Relaxed structures: K2TaNbS6

In K2TaNbS6, every K atom was replaced by Na, Rb or Cs. Each began in the structure of K2TaNbS6, and the atoms and the lattice relaxed within its symmetry.

Rb2TaNbS6 (Fm-3m), held on the lattice of K2TaNbS6, relaxed in PBE (VASP):
{"group": "Fm-3m", "cell": {"a": 9.736}, "sites": [["Nb", "4a", 0, 0, 0], ["Rb", "8c", 0.25, 0.25, 0.25], ["S", "24e", 0, 0, 0.2505], ["Ta", "4b", 0, 0, 0.5]]}
